Relaxed structures: RbTlSnF6

Films of RbTlSnF6 with (11-20) faces were cut to different thicknesses. Each has the bulk's composition, and bare surfaces. The in-plane lattice was held at the bulk's, and all atoms relaxed.

The (11-20) surface of RbTlSnF6 (P3m1), 6.2 Å film, relaxed in PBE:
18
Lattice="4.9867 0 0 0 10.7261 0 0 0 18.9938" pbc="T T F"
F 4.291 6.229 7.288
Tl 2.098 2.234 7.364
F 1.549 4.653 7.914
Rb 2.92 8.498 7.852
F 0.644 9.985 8.303
F 4.056 3.615 8.552
Sn 4.986 5.362 8.929
F 3.424 0.605 8.965
F 0.965 7.085 9.331
F 0.965 1.722 9.663
F 3.424 5.968 10.028
Sn 4.986 -0.001 10.064
F 4.056 8.978 10.442
F 0.644 4.622 10.691
Rb 2.92 3.135 11.141
F 1.549 10.016 11.08
Tl 2.098 7.597 11.63
F 4.291 0.866 11.706

The (11-20) surface of RbTlSnF6 (P3m1), 9.3 Å film, relaxed in PBE:
27
Lattice="4.9867 0 0 0 10.7261 0 0 0 22.09" pbc="T T F"
F 1.084 4.432 6.565
F 3.81 6.341 6.633
Tl 1.661 2.235 7.919
Sn 4.947 5.37 7.894
F 3.868 3.654 8.019
F 1.052 7.046 8.115
Rb 3.358 8.702 8.216
F 1.103 4.46 9.336
F 3.893 6.088 9.472
F 3.954 0.83 9.594
F 1.164 9.895 9.582
Sn 0.095 0.026 11.045
F 1.184 1.707 11.045
Rb 3.578 3.569 11.045
Tl 1.195 6.968 11.045
F 3.977 9.062 11.045
F 3.954 0.83 12.496
F 1.164 9.895 12.508
F 3.893 6.088 12.618
F 1.103 4.46 12.754
Rb 3.358 8.702 13.874
F 1.052 7.046 13.975
F 3.868 3.654 14.071
Tl 1.661 2.235 14.171
Sn 4.947 5.37 14.196
F 1.084 4.432 15.525
F 3.81 6.341 15.457

The (11-20) surface of RbTlSnF6 (P3m1), 12.4 Å film, relaxed in PBE:
36
Lattice="4.9867 0 0 0 10.7261 0 0 0 25.1863" pbc="T T F"
F 1.061 4.422 6.67
F 3.778 6.262 6.738
Tl 1.711 2.193 7.942
Sn 4.941 5.346 8.02
Rb 3.354 8.673 8.106
F 3.87 3.64 8.201
F 1.025 7.047 8.182
F 3.906 0.714 9.357
F 1.15 9.837 9.412
F 1.128 4.517 9.463
F 3.897 6.112 9.592
F 1.166 1.708 10.733
Sn 0.081 0.026 10.832
F 3.983 9.062 10.967
Tl 1.198 7.051 11.058
Rb 3.452 3.645 11.221
F 3.985 0.922 12.266
F 1.195 9.995 12.323
F 1.195 4.632 12.863
F 3.985 6.285 12.921
Rb 3.452 9.008 13.965
Tl 1.198 1.688 14.129
F 3.983 3.699 14.219
Sn 0.081 5.389 14.354
F 1.166 7.071 14.453
F 3.897 0.749 15.594
F 1.128 9.88 15.723
F 1.15 4.474 15.774
F 3.906 6.077 15.83
F 1.025 1.683 17.004
F 3.87 9.003 16.985
Rb 3.354 3.31 17.08
Tl 1.711 7.556 17.244
Sn 4.941 10.709 17.166
F 3.778 0.899 18.449
F 1.061 9.785 18.517
